Relaxed structures: BaGe7P12

In BaGe7P12, one P atom in 24 (site 1 of 2) was replaced by As, Te or Pb. All runs used one cell of 40 atoms, in which the atoms and the lattice relaxed.

BaGe7P12 (R-3), relaxed in r2SCAN+rVV10:
{"group": "R-3", "cell": {"a": 12.668, "c": 9.264}, "sites": [["Ba", "3a", 0, 0, 0], ["Ge", "3b", 0, 0, 0.5], ["Ge", "18f", 0.0298, 0.6012, 0.0469], ["P", "18f", 0.006, 0.4357, 0.7043], ["P", "18f", 0.0671, 0.1723, 0.6833]]}

As substituting for P (site 1 of 2) in BaGe7P12 (R-3), 1 in 24, relaxed in r2SCAN:
40
Lattice="-6.3796 3.6827 -6.2278 -0.0103 7.3691 6.2404 6.3711 3.666 -6.229" pbc="T T T"
Ge -0.004 7.349 -7.778
Ge -1.086 3.994 -6.672
Ge 3.448 8.08 -6.66
Ge -2.362 9.98 -6.655
P 2.798 4.742 -6.608
P 0.846 11.077 -6.584
As -3.74 6.165 -6.55
P -1.476 6.171 -6.064
P 1.775 6.612 -6.088
P -0.258 9.249 -6.08
Ge -2.355 2.642 -3.556
P 0.863 3.728 -3.507
Ge 5.263 7.683 -3.538
P -3.596 8.458 -3.453
P 2.699 9.922 -3.475
Ge -2.934 11.772 -3.549
P 4.605 4.411 -3.249
P -4.858 4.859 -3.246
P 0.235 12.825 -3.244
Ba 0.006 7.348 -3.106
P -0.252 1.913 -2.979
P 4.832 9.869 -2.965
P -4.623 10.329 -2.95
Ge 2.916 2.951 -2.714
P -2.722 4.807 -2.747
P 3.573 6.279 -2.741
Ge -5.286 7.047 -2.671
P -0.877 11.001 -2.748
Ge 2.343 12.094 -2.682
P 0.234 5.482 -0.118
P -1.778 8.106 -0.126
P 1.521 8.519 -0.136
Ba 6.305 10.992 0.016
P -0.867 3.65 0.375
Ge -3.462 6.644 0.439
P 3.656 8.465 0.365
P -2.803 9.981 0.369
Ge 1.097 10.705 0.425
Ge 2.335 4.76 0.465
Ge -0.016 7.374 1.575

As substituting for P (site 1 of 2) in BaGe7P12 (R-3), 1 in 24, relaxed in PBEsol:
40
Lattice="-6.3068 3.6404 -6.1388 -0.0095 7.2866 6.1518 6.3 3.6256 -6.1406" pbc="T T T"
Ge -0.003 7.267 -7.67
Ge -1.073 3.964 -6.594
Ge 3.398 7.982 -6.584
Ge -2.32 9.857 -6.578
P 2.808 4.678 -6.476
P 0.826 10.992 -6.453
As -3.729 6.059 -6.411
P 1.728 6.524 -5.963
P -0.226 9.127 -5.957
P -1.455 6.133 -5.939
Ge -2.315 2.605 -3.523
Ge 5.205 7.611 -3.505
Ge -2.912 11.632 -3.515
P 0.843 3.728 -3.419
P -3.512 8.356 -3.363
P 2.64 9.78 -3.389
P 4.581 4.375 -3.242
P -4.805 4.775 -3.242
P 0.208 12.698 -3.235
Ba 0.008 7.268 -3.06
P -0.223 1.877 -2.896
P 4.78 9.788 -2.885
P -4.596 10.201 -2.867
Ge 2.897 2.926 -2.654
P -2.662 4.784 -2.748
P 3.492 6.218 -2.741
P -0.854 10.837 -2.748
Ge -5.224 6.953 -2.617
Ge 2.305 11.966 -2.628
P 0.207 5.438 -0.154
P -1.729 8.029 -0.161
P 1.502 8.391 -0.17
Ba 6.233 10.872 0.017
P -0.843 3.568 0.33
P 3.645 8.398 0.321
P -2.812 9.879 0.324
Ge -3.409 6.577 0.448
Ge 1.087 10.569 0.436
Ge 2.297 4.713 0.476
Ge -0.014 7.293 1.556

As substituting for P (site 1 of 2) in BaGe7P12 (R-3), 1 in 24, relaxed in r2SCAN+rVV10:
40
Lattice="-6.3473 3.6641 -6.1827 -0.0094 7.3318 6.1944 6.3396 3.6488 -6.1839" pbc="T T T"
Ge -0.004 7.313 -7.722
Ge -1.08 3.976 -6.629
Ge 3.43 8.04 -6.617
Ge -2.348 9.929 -6.613
P 2.8 4.713 -6.546
As -3.734 6.123 -6.49
P 0.84 11.039 -6.523
P -1.471 6.144 -6.006
P 1.765 6.577 -6.029
P -0.252 9.204 -6.023
Ge -2.342 2.627 -3.534
P 0.855 3.727 -3.467
Ge 5.238 7.646 -3.518
Ge -2.919 11.712 -3.53
P -3.56 8.409 -3.416
P 2.674 9.861 -3.437
P 4.584 4.392 -3.241
P -4.833 4.831 -3.237
P 0.231 12.76 -3.235
Ba 0.004 7.316 -3.083
P -0.247 1.904 -2.942
P 4.808 9.823 -2.931
P -4.6 10.274 -2.915
Ge 2.903 2.937 -2.69
P -2.695 4.794 -2.741
P 3.539 6.253 -2.735
P -0.868 10.929 -2.742
Ge 2.331 12.035 -2.658
Ge -5.259 7.01 -2.647
P 0.23 5.454 -0.133
P -1.767 8.068 -0.14
P 1.515 8.474 -0.149
Ba 6.282 10.94 0.016
P 3.651 8.434 0.348
P -0.859 3.613 0.358
Ge -3.443 6.611 0.44
P -2.805 9.936 0.352
Ge 1.092 10.65 0.427
Ge 2.324 4.736 0.465
Ge -0.015 7.337 1.564

Te substituting for P (site 1 of 2) in BaGe7P12 (R-3), 1 in 24, relaxed in r2SCAN:
40
Lattice="-6.4566 3.6776 -6.2368 -0.0027 7.3749 6.2512 6.4326 3.6605 -6.2222" pbc="T T T"
Ge 0.023 7.327 -7.782
Ge -1.057 4.002 -6.676
Ge -2.35 9.933 -6.654
P 2.778 4.763 -6.611
Ge 3.487 8.078 -6.638
P 0.851 11.089 -6.569
Te -4.039 6.031 -6.486
P 1.767 6.639 -6.068
P -0.228 9.239 -6.079
P -1.235 6.177 -6.027
Ge -2.39 2.661 -3.575
P 0.862 3.718 -3.528
Ge 5.32 7.669 -3.54
P 2.734 9.938 -3.481
Ge -2.959 11.74 -3.54
P -3.661 8.475 -3.401
P -4.904 4.88 -3.258
P 0.244 12.831 -3.258
P 4.643 4.39 -3.217
Ba 0.075 7.332 -3.112
P -0.283 1.924 -2.985
P 4.867 9.86 -2.973
P -4.691 10.351 -2.926
Ge 2.928 2.93 -2.779
P -2.769 4.817 -2.745
P 3.629 6.269 -2.724
Ge -5.362 7.059 -2.664
P -0.877 11.014 -2.746
Ge 2.365 12.112 -2.685
P 0.229 5.49 -0.102
P -1.791 8.122 -0.129
P 1.556 8.5 -0.127
Ba 6.197 10.938 0.016
P -0.857 3.641 0.358
Ge -3.496 6.67 0.422
P 3.686 8.416 0.381
P -2.799 10.005 0.354
Ge 1.117 10.685 0.415
Ge 2.338 4.832 0.538
Ge -0.038 7.394 1.581

Te substituting for P (site 1 of 2) in BaGe7P12 (R-3), 1 in 24, relaxed in PBEsol:
40
Lattice="-6.3648 3.6318 -6.1336 0.0011 7.2907 6.1483 6.3601 3.6305 -6.1297" pbc="T T T"
Ge 0.031 7.267 -7.7
Ge -1.047 3.967 -6.588
Ge -2.282 9.813 -6.575
P 2.781 4.712 -6.457
Ge 3.44 7.973 -6.542
P 0.843 11.018 -6.431
Te -3.961 5.931 -6.303
P -0.169 9.117 -5.959
P -1.244 6.149 -5.923
P 1.7 6.561 -5.935
Ge -2.339 2.615 -3.525
Ge 5.268 7.602 -3.52
Ge -2.915 11.604 -3.503
P 0.845 3.718 -3.417
P 2.683 9.802 -3.392
P -4.825 4.803 -3.263
P -3.549 8.378 -3.298
P 0.229 12.695 -3.26
P 4.621 4.373 -3.237
Ba 0.065 7.269 -3.057
P -0.243 1.883 -2.878
P 4.823 9.78 -2.901
P -4.643 10.229 -2.834
Ge 2.923 2.918 -2.71
P -2.691 4.785 -2.728
P 3.549 6.222 -2.735
P -0.836 10.841 -2.749
Ge -5.277 6.968 -2.606
Ge 2.338 11.987 -2.626
P -1.734 8.038 -0.164
P 1.536 8.375 -0.164
P 0.206 5.436 -0.149
Ba 6.148 10.82 -0.001
P -0.81 3.54 0.299
P 3.676 8.355 0.323
P -2.804 9.896 0.311
Ge -3.436 6.596 0.43
Ge 1.11 10.552 0.434
Ge 2.309 4.806 0.547
Ge -0.026 7.312 1.561

Te substituting for P (site 1 of 2) in BaGe7P12 (R-3), 1 in 24, relaxed in r2SCAN+rVV10:
40
Lattice="-6.4183 3.6559 -6.1865 -0.0009 7.3371 6.2022 6.4013 3.6451 -6.1755" pbc="T T T"
Ge 0.027 7.293 -7.725
Ge -1.054 3.983 -6.626
Ge 3.473 8.037 -6.591
Ge -2.33 9.881 -6.611
P 2.782 4.735 -6.542
P 0.848 11.052 -6.507
Te -4.016 5.985 -6.419
P -1.235 6.154 -5.97
P 1.76 6.606 -6.005
P -0.217 9.193 -6.019
Ge -2.374 2.643 -3.549
P 0.855 3.717 -3.482
Ge 5.297 7.632 -3.524
Ge -2.937 11.677 -3.518
P -3.615 8.422 -3.361
P 2.712 9.877 -3.441
P 4.626 4.374 -3.212
P -4.873 4.849 -3.248
P 0.246 12.763 -3.246
Ba 0.063 7.308 -3.079
P -0.275 1.912 -2.942
P 4.846 9.812 -2.939
P -4.66 10.292 -2.887
Ge 2.92 2.919 -2.754
P -2.737 4.803 -2.736
P 3.596 6.245 -2.723
P -0.862 10.938 -2.736
Ge 2.359 12.051 -2.657
Ge -5.328 7.019 -2.64
P 0.228 5.461 -0.118
P -1.777 8.082 -0.14
P 1.549 8.455 -0.139
Ba 6.181 10.879 0.015
P -0.843 3.601 0.336
P -2.802 9.958 0.34
Ge -3.474 6.635 0.423
P 3.681 8.386 0.36
Ge 1.113 10.631 0.42
Ge 2.331 4.81 0.534
Ge -0.033 7.356 1.572

Pb substituting for P (site 1 of 2) in BaGe7P12 (R-3), 1 in 24, relaxed in r2SCAN:
40
Lattice="-6.4381 3.7153 -6.2359 -0.0321 7.4362 6.2719 6.3865 3.6485 -6.2225" pbc="T T T"
Ge -0.045 7.338 -7.702
Ge -1.061 3.992 -6.703
P 2.788 4.761 -6.651
Ge 3.466 8.13 -6.674
Ge -2.433 10 -6.612
P 0.794 11.089 -6.548
Pb -4.032 5.881 -6.365
P 1.804 6.649 -6.1
P -1.412 6.125 -5.997
P -0.316 9.269 -6.041
Ge -2.379 2.697 -3.6
P 0.874 3.744 -3.583
Ge 5.262 7.719 -3.51
P 2.669 9.99 -3.467
Ge -3.003 11.906 -3.531
P -3.69 8.639 -3.386
P 4.621 4.435 -3.228
P -4.896 4.959 -3.237
P 0.185 12.927 -3.218
Ba 0.03 7.307 -3.111
P -0.275 1.967 -3
P 4.797 9.914 -2.943
P -4.717 10.49 -2.882
P -2.746 4.872 -2.773
P -0.939 11.106 -2.759
Ge 2.913 2.983 -2.731
P 3.588 6.288 -2.711
Ge -5.341 7.156 -2.652
Ge 2.312 12.186 -2.694
P 0.248 5.592 -0.062
P -1.796 8.165 -0.104
P 1.531 8.563 -0.139
Ba 6.099 10.889 0.035
P -0.864 3.759 0.39
Ge -3.498 6.702 0.434
P 3.652 8.468 0.378
P -2.816 10.049 0.352
Ge 1.087 10.747 0.396
Ge 2.321 4.772 0.527
Ge -0.059 7.459 1.616

Pb substituting for P (site 1 of 2) in BaGe7P12 (R-3), 1 in 24, relaxed in PBEsol:
40
Lattice="-6.357 3.6776 -6.1359 -0.034 7.3391 6.1609 6.3294 3.6225 -6.1403" pbc="T T T"
Ge -0.031 7.274 -7.611
Ge -1.049 3.973 -6.62
Ge 3.434 8.036 -6.607
P 2.802 4.707 -6.519
Ge -2.371 9.885 -6.542
P 0.795 11.016 -6.427
Pb -4.014 5.759 -6.216
P 1.765 6.575 -5.982
P -1.399 6.106 -5.887
P -0.266 9.16 -5.924
Ge -2.33 2.66 -3.561
P 0.864 3.76 -3.488
Ge 5.228 7.654 -3.502
Ge -2.976 11.779 -3.498
P 2.627 9.849 -3.4
P -3.587 8.538 -3.313
P 4.619 4.404 -3.237
P -4.845 4.869 -3.223
P 0.169 12.79 -3.229
Ba 0.03 7.245 -3.066
P -0.234 1.943 -2.903
P 4.759 9.834 -2.882
P -2.685 4.844 -2.774
P -4.678 10.358 -2.809
P -0.913 10.934 -2.776
P 3.533 6.234 -2.732
Ge 2.29 12.056 -2.665
Ge 2.908 2.985 -2.64
Ge -5.263 7.065 -2.605
P 1.505 8.427 -0.18
P 0.23 5.543 -0.119
P -1.734 8.074 -0.145
Ba 6.04 10.763 0.014
P -0.829 3.67 0.327
P 3.636 8.402 0.311
P -2.821 9.933 0.292
Ge -3.439 6.625 0.431
Ge 1.077 10.61 0.393
Ge 2.294 4.711 0.5
Ge -0.048 7.375 1.588

Pb substituting for P (site 1 of 2) in BaGe7P12 (R-3), 1 in 24, relaxed in r2SCAN+rVV10:
40
Lattice="-6.3998 3.6972 -6.1818 -0.0332 7.3917 6.2139 6.3638 3.6383 -6.1799" pbc="T T T"
Ge -0.036 7.306 -7.65
Ge -1.055 3.978 -6.652
P 2.795 4.738 -6.579
Ge 3.458 8.093 -6.632
Ge -2.407 9.954 -6.575
P 0.802 11.057 -6.493
Pb -4.02 5.836 -6.301
P 1.799 6.622 -6.04
P -0.3 9.23 -5.987
P -1.407 6.108 -5.946
Ge -2.36 2.681 -3.57
P 0.871 3.748 -3.532
Ge 5.251 7.683 -3.505
Ge -2.982 11.843 -3.512
P -3.64 8.584 -3.358
P 2.654 9.929 -3.433
P 4.612 4.416 -3.229
P -4.867 4.925 -3.228
P 0.191 12.855 -3.215
Ba 0.016 7.3 -3.083
P -0.263 1.958 -2.953
P 4.783 9.866 -2.916
P -4.684 10.426 -2.851
P -2.716 4.856 -2.763
P -0.924 11.025 -2.757
Ge 2.91 2.975 -2.701
P 3.567 6.264 -2.721
Ge 2.312 12.125 -2.675
Ge -5.305 7.116 -2.632
P 1.522 8.516 -0.154
P 0.248 5.562 -0.088
P -1.779 8.12 -0.117
Ba 6.091 10.836 0.024
P 3.646 8.44 0.346
P -2.817 9.997 0.333
P -0.851 3.718 0.361
Ge -3.476 6.665 0.434
Ge 1.083 10.693 0.396
Ge 2.315 4.748 0.506
Ge -0.053 7.417 1.599
